Relaxed structures: WS2

Sheets with different numbers of (0001) layers were taken from layered WS2, stacked as in the bulk. Each sheet stands free in vacuum, and its atoms and in-plane lattice relaxed.

A sheet of WS2 (P63/mmc), 1 layer, relaxed in PBE+D3(BJ) (VASP):
3
Lattice="3.1588 0 0 -1.5794 2.7356 0 0 0 16.1497" pbc="T T F"
S 0 1.824 6.498
W 1.579 0.912 8.075
S 0 1.824 9.651

A sheet of WS2 (P63/mmc), 2 layers, relaxed in PBE+D3(BJ) (VASP):
6
Lattice="3.1561 0 0 -1.5781 2.7333 0 0 0 22.215" pbc="T T F"
S 0 1.822 6.487
W 1.578 0.911 8.064
S 0 1.822 9.639
S 1.578 0.911 12.576
W 0 1.822 14.151
S 1.578 0.911 15.728

A sheet of WS2 (P63/mmc), 3 layers, relaxed in PBE+D3(BJ) (VASP):
9
Lattice="3.1552 0 0 -1.5776 2.7325 0 0 0 28.2804" pbc="T T F"
S 0 1.822 6.479
W 1.578 0.911 8.056
S 0 1.822 9.631
S 1.578 0.911 12.565
W 0 1.822 14.14
S 1.578 0.911 15.715
S 0 1.822 18.649
W 1.578 0.911 20.224
S 0 1.822 21.802

A sheet of WS2 (P63/mmc), 4 layers, relaxed in PBE+D3(BJ) (VASP):
12
Lattice="3.1547 0 0 -1.5774 2.7321 0 0 0 34.3457" pbc="T T F"
S 0 1.821 6.468
W 1.577 0.911 8.045
S 0 1.821 9.621
S 1.577 0.911 12.557
W 0 1.821 14.132
S 1.577 0.911 15.707
S 0 1.821 18.639
W 1.577 0.911 20.214
S 0 1.821 21.789
S 1.577 0.911 24.725
W 0 1.821 26.301
S 1.577 0.911 27.878
